Relaxed structures: TiCoAs

Hydrostatic pressure was applied to TiCoAs. The atoms and the lattice relaxed at each pressure.

TiCoAs (F-43m), relaxed in r2SCAN (VASP):
{"group": "F-43m", "cell": {"a": 5.568}, "sites": [["As", "4b", 0, 0, 0.5], ["Co", "4c", 0.25, 0.25, 0.25], ["Ti", "4a", 0, 0, 0]]}

TiCoAs (F-43m), relaxed in SCAN (GPAW):
{"group": "F-43m", "cell": {"a": 5.547}, "sites": [["As", "4b", 0, 0, 0.5], ["Co", "4c", 0.25, 0.25, 0.25], ["Ti", "4a", 0, 0, 0]]}

TiCoAs (F-43m), at 4 GPa, relaxed in r2SCAN (VASP):
{"group": "F-43m", "cell": {"a": 5.528}, "sites": [["As", "4b", 0, 0, 0.5], ["Co", "4c", 0.25, 0.25, 0.25], ["Ti", "4a", 0, 0, 0]]}

TiCoAs (F-43m), at 4 GPa, relaxed in PBEsol (Quantum ESPRESSO):
{"group": "F-43m", "cell": {"a": 5.504}, "sites": [["As", "4b", 0, 0, 0.5], ["Co", "4c", 0.25, 0.25, 0.25], ["Ti", "4a", 0, 0, 0]]}

TiCoAs (F-43m), at 4 GPa, relaxed in LDA (GPAW):
{"group": "F-43m", "cell": {"a": 5.458}, "sites": [["As", "4b", 0, 0, 0.5], ["Co", "4c", 0.25, 0.25, 0.25], ["Ti", "4a", 0, 0, 0]]}

TiCoAs (F-43m), at 4 GPa, relaxed in SCAN (GPAW):
{"group": "F-43m", "cell": {"a": 5.509}, "sites": [["As", "4b", 0, 0, 0.5], ["Co", "4c", 0.25, 0.25, 0.25], ["Ti", "4a", 0, 0, 0]]}

TiCoAs (F-43m), at 8 GPa, relaxed in r2SCAN (VASP):
{"group": "F-43m", "cell": {"a": 5.492}, "sites": [["As", "4b", 0, 0, 0.5], ["Co", "4c", 0.25, 0.25, 0.25], ["Ti", "4a", 0, 0, 0]]}

TiCoAs (F-43m), at 8 GPa, relaxed in PBEsol (Quantum ESPRESSO):
{"group": "F-43m", "cell": {"a": 5.469}, "sites": [["As", "4b", 0, 0, 0.5], ["Co", "4c", 0.25, 0.25, 0.25], ["Ti", "4a", 0, 0, 0]]}

TiCoAs (F-43m), at 8 GPa, relaxed in LDA (GPAW):
{"group": "F-43m", "cell": {"a": 5.425}, "sites": [["As", "4b", 0, 0, 0.5], ["Co", "4c", 0.25, 0.25, 0.25], ["Ti", "4a", 0, 0, 0]]}

TiCoAs (F-43m), at 8 GPa, relaxed in SCAN (GPAW):
{"group": "F-43m", "cell": {"a": 5.474}, "sites": [["As", "4b", 0, 0, 0.5], ["Co", "4c", 0.25, 0.25, 0.25], ["Ti", "4a", 0, 0, 0]]}

TiCoAs (F-43m), at 12 GPa, relaxed in r2SCAN (VASP):
{"group": "F-43m", "cell": {"a": 5.459}, "sites": [["As", "4b", 0, 0, 0.5], ["Co", "4c", 0.25, 0.25, 0.25], ["Ti", "4a", 0, 0, 0]]}

TiCoAs (F-43m), at 12 GPa, relaxed in PBEsol (Quantum ESPRESSO):
{"group": "F-43m", "cell": {"a": 5.436}, "sites": [["As", "4b", 0, 0, 0.5], ["Co", "4c", 0.25, 0.25, 0.25], ["Ti", "4a", 0, 0, 0]]}

TiCoAs (F-43m), at 12 GPa, relaxed in LDA (GPAW):
{"group": "F-43m", "cell": {"a": 5.395}, "sites": [["As", "4b", 0, 0, 0.5], ["Co", "4c", 0.25, 0.25, 0.25], ["Ti", "4a", 0, 0, 0]]}

TiCoAs (F-43m), at 12 GPa, relaxed in SCAN (GPAW):
{"group": "F-43m", "cell": {"a": 5.442}, "sites": [["As", "4b", 0, 0, 0.5], ["Co", "4c", 0.25, 0.25, 0.25], ["Ti", "4a", 0, 0, 0]]}

TiCoAs (F-43m), at 16 GPa, relaxed in r2SCAN (VASP):
{"group": "F-43m", "cell": {"a": 5.429}, "sites": [["As", "4b", 0, 0, 0.5], ["Co", "4c", 0.25, 0.25, 0.25], ["Ti", "4a", 0, 0, 0]]}

TiCoAs (F-43m), at 16 GPa, relaxed in PBEsol (Quantum ESPRESSO):
{"group": "F-43m", "cell": {"a": 5.406}, "sites": [["As", "4b", 0, 0, 0.5], ["Co", "4c", 0.25, 0.25, 0.25], ["Ti", "4a", 0, 0, 0]]}

TiCoAs (F-43m), at 16 GPa, relaxed in LDA (GPAW):
{"group": "F-43m", "cell": {"a": 5.367}, "sites": [["As", "4b", 0, 0, 0.5], ["Co", "4c", 0.25, 0.25, 0.25], ["Ti", "4a", 0, 0, 0]]}

TiCoAs (F-43m), at 16 GPa, relaxed in SCAN (GPAW):
{"group": "F-43m", "cell": {"a": 5.412}, "sites": [["As", "4b", 0, 0, 0.5], ["Co", "4c", 0.25, 0.25, 0.25], ["Ti", "4a", 0, 0, 0]]}
